In4BAs5 (R3m)

In4BAs5 was modelled from Ga4BAs5 (R3m; itself made from GaAs by substitution) by replacing Ga by In.

r2SCAN: meta-GGA DFT (our DFT code), gave the structure
PBEsol: plane-wave DFT (our DFT code), relaxed for itself
PET-OMat-S: machine-learned potential, relaxed for itself

Computing times, on virtual CPUs of a shared AMD EPYC server
Method | k-points | One run
r2SCAN (our DFT code) | 9×9×9 | 3.8 min on 2 CPUs
r2SCAN (VASP) | 9×9×9 | not given
PBEsol (our DFT code) | 9×9×9 | 3.9 min on 1 CPU
MGGAC (VASP) | 9×9×9 | not given
r2SCAN+rVV10 (our DFT code) | 9×9×9 | 2.2 min on 2 CPUs
HISS (our DFT code) | 5×5×5 | 2.8 min on 6 CPUs
HSE06 (our DFT code) | 9×9×9 | 3.2 min on 16 CPUs
PET-OMat-S | n/a | under 1 s on 1 CPU
One run is the wall time to compute the 10-atom cell from scratch, at fixed geometry with those k-points, plus any analysis of its bands, orbitals and charges, which differs between methods.

A machine-learned potential finds that this structure, once disturbed, distorts and gains at least 67 meV per atom. The density of states is a broadened average over interpolated bands, and can be 20% or more from the value at the Fermi level itself.

Property | Method and value
Formation energy (eV/atom) | r2SCAN gives −0.110, PBEsol gives 0.054, PET-OMat-S gives 0.026
Volume per atom (Å³) | r2SCAN gives 25.67, PBEsol gives 25.30, PET-OMat-S gives 26.54
Bulk modulus (GPa) | PET-OMat-S gives 54
Density of states at E_F (states/eV per atom) | r2SCAN gives 0.04, PBEsol gives 0.06

It has no band gap in r2SCAN, and the states at the Fermi level are mainly As p. It has none in HSE06 either.

At 0 K, PET-OMat-S finds it unstable, with imaginary vibration in a supercell of 40 atoms (down to 97i cm⁻¹).

The crystal is trigonal (R3m). Its primitive cell in fractional coordinates:
a, b, c = 4.161, 4.161, 17.282 Å; α, β, γ = 90°, 96.92°, 120°
B 0.7953 0.3977 0.193
In 0.0105 0.0053 0.0158
In 0.2034 0.6017 0.805
In 0.3962 0.1981 0.5943
In 0.5889 0.7945 0.3834
As 0.9085 0.9543 0.8628
As 0.1013 0.5507 0.652
As 0.2942 0.1471 0.4413
As 0.4861 0.743 0.2291
As 0.7156 0.3578 0.0733